Relaxed structures: Y5ScGa2O2

Shear strain was applied to Y5ScGa2O2 between [010] and [100]. The strain is the decrease of the right angle between them, in hundredths of a radian. Indices refer to the conventional cell of the ordered crystal (Amm2). Only the atoms relaxed in the strained cells.

Y5ScGa2O2 (Amm2), +1.5% shear strain between [010] and [100], relaxed in r2SCAN:
{"group": "C2", "cell": {"a": 3.616, "b": 12.283, "c": 9.2, "beta": 90.86}, "sites": [["Ga", "2a", 0, 0.2659, 0], ["Ga", "2b", 0, 0.7438, 0.5], ["O", "4c", 0.0002, 0.9979, 0.7599], ["Sc", "2a", 0, 0.9461, 0], ["Y", "2b", 0, 0.0538, 0.5], ["Y", "4c", 0.0003, 0.625, 0.1916], ["Y", "4c", 0.0014, 0.3722, 0.7025]]}

Y5ScGa2O2 (Amm2), +1.5% shear strain between [010] and [100], relaxed in PBEsol:
{"group": "C2", "cell": {"a": 3.56, "b": 12.129, "c": 9.127, "beta": 90.86}, "sites": [["Ga", "2a", 0, 0.2661, 0], ["Ga", "2b", 0, 0.7432, 0.5], ["O", "4c", 0.0005, 0.9984, 0.7593], ["Sc", "2a", 0, 0.9474, 0], ["Y", "2b", 0, 0.0515, 0.5], ["Y", "4c", 0.0002, 0.626, 0.8071], ["Y", "4c", 0.0013, 0.3715, 0.7041]]}

Y5ScGa2O2 (Amm2), +3% shear strain between [010] and [100], relaxed in r2SCAN:
{"group": "C2", "cell": {"a": 3.616, "b": 12.283, "c": 9.201, "beta": 91.72}, "sites": [["Ga", "2a", 0, 0.2659, 0], ["Ga", "2b", 0, 0.7438, 0.5], ["O", "4c", 0.0005, 0.9979, 0.7599], ["Sc", "2a", 0, 0.9462, 0], ["Y", "2b", 0, 0.0537, 0.5], ["Y", "4c", 0.0006, 0.6251, 0.1917], ["Y", "4c", 0.0029, 0.3722, 0.7025]]}

Y5ScGa2O2 (Amm2), +3% shear strain between [010] and [100], relaxed in PBEsol:
{"group": "C2", "cell": {"a": 3.56, "b": 12.129, "c": 9.128, "beta": 91.72}, "sites": [["Ga", "2a", 0, 0.2662, 0], ["Ga", "2b", 0, 0.7431, 0.5], ["O", "4c", 0.0009, 0.9984, 0.7593], ["Sc", "2a", 0, 0.9475, 0], ["Y", "2b", 0, 0.0514, 0.5], ["Y", "4c", 0.0004, 0.626, 0.8071], ["Y", "4c", 0.0025, 0.3715, 0.7041]]}

Y5ScGa2O2 (Amm2), +4.5% shear strain between [010] and [100], relaxed in r2SCAN:
{"group": "C2", "cell": {"a": 3.617, "b": 12.283, "c": 9.202, "beta": 92.58}, "sites": [["Ga", "2a", 0, 0.266, 0], ["Ga", "2b", 0, 0.7437, 0.5], ["O", "4c", 0.0008, 0.998, 0.7599], ["Sc", "2a", 0, 0.9464, 0], ["Y", "2b", 0, 0.0536, 0.5], ["Y", "4c", 0.0009, 0.6251, 0.1917], ["Y", "4c", 0.0044, 0.3721, 0.7026]]}

Y5ScGa2O2 (Amm2), +4.5% shear strain between [010] and [100], relaxed in PBEsol:
{"group": "C2", "cell": {"a": 3.561, "b": 12.129, "c": 9.129, "beta": 92.58}, "sites": [["Ga", "2a", 0, 0.2663, 0], ["Ga", "2b", 0, 0.743, 0.5], ["O", "4c", 0.0014, 0.9984, 0.7593], ["Sc", "2a", 0, 0.9476, 0], ["Y", "2b", 0, 0.0513, 0.5], ["Y", "4c", 0.0006, 0.626, 0.8071], ["Y", "4c", 0.0036, 0.3715, 0.7042]]}
